In2GaAlSbP3 (P1)

This crystal was modelled from In2GaAlP4 (I-4; itself made from InP by substitution) by replacing 25% of the P by Sb in an ordered pattern.

Method
Our DFT code relaxed the cell in r2SCAN, with our DFT code's soft PAW datasets, plane waves to 500 eV, Gaussian smearing of 0.02 eV. That geometry also served for the hybrid HSE06 (our DFT code). A copy was also relaxed with PBEsol (our DFT code).

Computing times, on virtual CPUs of a shared AMD EPYC server
Method | k-points | One run
r2SCAN (our DFT code) | 6×6×6 | 3 min on 1 CPU
PBEsol (our DFT code) | 6×6×6 | 2 min on 1 CPU
TASK (VASP) | 6×6×6 | not given
HISS+SOC (our DFT code) | 4×4×4 | 11 min on 6 CPUs
HSE06 (our DFT code) | 4×4×4 | 2 min on 2 CPUs
One run is the wall time to compute the 8-atom cell from scratch, at fixed geometry with those k-points, plus any analysis of its bands, orbitals and charges, which differs between methods.

Spin-orbit coupling is left out of the properties listed below, though the crystal holds Sb. The formation energy's elemental references include orthorhombic P.

Structure
The crystal is triclinic (P1). Its primitive cell in fractional coordinates:
a, b, c = 7.156, 7.103, 7.101 Å; α, β, γ = 131.3°, 131.44°, 71.05°
Al 0.9729 0.9752 0.9644
Sb 0.375 0.347 0.4723
P 0.0997 0.6228 0.9722
P 0.8758 0.9018 0.5271
P 0.6504 0.1247 0.0248
Ga 0.7748 0.242 0.5027
In 0.5107 0.5136 0.0335
In 0.2406 0.773 0.503

Properties
Property | Method and value
Band gap (eV) | r2SCAN gives 1.13, HSE06 gives 1.44, PBEsol gives 0.70
Formation energy (eV/atom) | r2SCAN gives −0.400, PBEsol gives −0.253
Volume per atom (Å³) | r2SCAN gives 24.90, PBEsol gives 24.60
Bulk modulus (GPa) | PBEsol gives 67

In r2SCAN the gap is direct; the valence edge is mainly P p and Sb p.

Stability
At 0 K, r2SCAN finds no imaginary vibration at the zone centre. Its r2SCAN energy of mixing from In2GaAlP4 and In2GaAlSb4 in the I-4 structure is +37 meV/atom.